Relaxed structures: Mg2Si

One point defect at a time was put into Mg2Si: Mg vacancy; O interstitial; Cu interstitial. The perfect cell has 24 atoms. Its lattice was held, and the atoms relaxed.

A neutral Mg vacancy in Mg2Si (Fm-3m), 24-atom cell, spin-polarized, relaxed in r2SCAN (VASP):
{"group": "F-43m", "cell": {"a": 12.655}, "sites": [["Mg", "4b", 0, 0, 0.5], ["Mg", "4c", 0.25, 0.25, 0.25], ["Mg", "4d", 0.25, 0.25, 0.75], ["Mg", "24f", 0, 0, 0.2402], ["Mg", "24g", 0.0012, 0.25, 0.25], ["Si", "16e", 0.1246, 0.1246, 0.6246], ["Si", "16e", 0.1272, 0.1272, 0.1272]]}

A neutral Mg vacancy in Mg2Si (Fm-3m), 24-atom cell, spin-polarized, relaxed in PBEsol (VASP):
{"group": "F-43m", "cell": {"a": 12.649}, "sites": [["Mg", "4b", 0, 0, 0.5], ["Mg", "4c", 0.25, 0.25, 0.25], ["Mg", "4d", 0.25, 0.25, 0.75], ["Mg", "24f", 0, 0, 0.2405], ["Mg", "24g", 0.0013, 0.25, 0.25], ["Si", "16e", 0.1245, 0.1245, 0.6245], ["Si", "16e", 0.1269, 0.1269, 0.1269]]}

A neutral Mg vacancy in Mg2Si (Fm-3m), 24-atom cell, spin-polarized, relaxed in SCAN (VASP):
{"group": "F-43m", "cell": {"a": 12.628}, "sites": [["Mg", "4b", 0, 0, 0.5], ["Mg", "4c", 0.25, 0.25, 0.25], ["Mg", "4d", 0.25, 0.25, 0.75], ["Mg", "24f", 0, 0, 0.2402], ["Mg", "24g", 0.0012, 0.25, 0.25], ["Si", "16e", 0.1246, 0.1246, 0.6246], ["Si", "16e", 0.1273, 0.1273, 0.1273]]}

A neutral O interstitial in Mg2Si (Fm-3m), 24-atom cell, relaxed in r2SCAN (VASP):
{"group": "I4mm", "cell": {"a": 8.949, "c": 12.655}, "sites": [["Mg", "8d", 0, 0.2393, 0.8613], ["Mg", "8d", 0, 0.2486, 0.6123], ["Mg", "8d", 0, 0.2512, 0.3633], ["Mg", "8d", 0, 0.2595, 0.1168], ["O", "2a", 0, 0, 0.8749], ["Si", "2a", 0, 0, 0.0168], ["Si", "2a", 0, 0, 0.4871], ["Si", "4b", 0, 0.5, 0.4854], ["Si", "8c", 0.2489, 0.2489, 0.7401]]}

A neutral O interstitial in Mg2Si (Fm-3m), 24-atom cell, relaxed in PBEsol (VASP):
{"group": "I4mm", "cell": {"a": 8.944, "c": 12.649}, "sites": [["Mg", "8d", 0, 0.2401, 0.8619], ["Mg", "8d", 0, 0.2486, 0.6123], ["Mg", "8d", 0, 0.2509, 0.3631], ["Mg", "8d", 0, 0.2598, 0.1168], ["O", "2a", 0, 0, 0.8747], ["Si", "2a", 0, 0, 0.0173], ["Si", "2a", 0, 0, 0.4868], ["Si", "4b", 0, 0.5, 0.4847], ["Si", "8c", 0.2488, 0.2488, 0.7401]]}

A neutral O interstitial in Mg2Si (Fm-3m), 24-atom cell, relaxed in SCAN (VASP):
{"group": "I4mm", "cell": {"a": 8.929, "c": 12.628}, "sites": [["Mg", "8d", 0, 0.2392, 0.8613], ["Mg", "8d", 0, 0.2486, 0.6123], ["Mg", "8d", 0, 0.2512, 0.3633], ["Mg", "8d", 0, 0.2596, 0.1169], ["O", "2a", 0, 0, 0.8749], ["Si", "2a", 0, 0, 0.0171], ["Si", "2a", 0, 0, 0.487], ["Si", "4b", 0, 0.5, 0.4853], ["Si", "8c", 0.2489, 0.2489, 0.7401]]}

A neutral Cu interstitial in Mg2Si (Fm-3m), 24-atom cell, relaxed in r2SCAN (VASP):
{"group": "Fm-3m", "cell": {"a": 12.655}, "sites": [["Cu", "4b", 0, 0, 0.5], ["Mg", "32f", 0.1249, 0.1249, 0.1249], ["Mg", "32f", 0.1262, 0.1262, 0.3738], ["Si", "8c", 0.25, 0.25, 0.25], ["Si", "24e", 0, 0, 0.2504]]}

A neutral Cu interstitial in Mg2Si (Fm-3m), 24-atom cell, relaxed in PBEsol (VASP):
{"group": "Fm-3m", "cell": {"a": 12.649}, "sites": [["Cu", "4b", 0, 0, 0.5], ["Mg", "32f", 0.1248, 0.1248, 0.1248], ["Mg", "32f", 0.1264, 0.1264, 0.3736], ["Si", "8c", 0.25, 0.25, 0.25], ["Si", "24e", 0, 0, 0.2511]]}

A neutral Cu interstitial in Mg2Si (Fm-3m), 24-atom cell, relaxed in LDA (GPAW):
{"group": "Fm-3m", "cell": {"a": 12.512}, "sites": [["Cu", "4b", 0, 0, 0.5], ["Mg", "32f", 0.1249, 0.1249, 0.1249], ["Mg", "32f", 0.1263, 0.1263, 0.3737], ["Si", "8c", 0.25, 0.25, 0.25], ["Si", "24e", 0, 0, 0.2508]]}

A neutral Cu interstitial in Mg2Si (Fm-3m), 24-atom cell, relaxed in SCAN (VASP):
{"group": "Fm-3m", "cell": {"a": 12.628}, "sites": [["Cu", "4b", 0, 0, 0.5], ["Mg", "32f", 0.1249, 0.1249, 0.1249], ["Mg", "32f", 0.1257, 0.1257, 0.3743], ["Si", "8c", 0.25, 0.25, 0.25], ["Si", "24e", 0, 0, 0.2499]]}
